Relaxed structures: MoSi2

The crystal structure of MoSi2 was changed from P6222 to fluorite, AlB2 type or MoSi2 type. The composition was held, and the atoms and the lattice relaxed within each structure's symmetry.

MoSi2 (Fm-3m), unstable to distortion according to a learned potential, relaxed in PBEsol:
{"group": "Fm-3m", "cell": {"a": 5.799}, "sites": [["Mo", "4a", 0, 0, 0], ["Si", "8c", 0.25, 0.25, 0.25]]}

MoSi2 (P6/mmm), unstable to distortion according to a learned potential, relaxed in PBEsol:
{"group": "P6/mmm", "cell": {"a": 4.289, "c": 2.57}, "sites": [["Mo", "1a", 0, 0, 0], ["Si", "2d", "1/3", "2/3", 0.5]]}
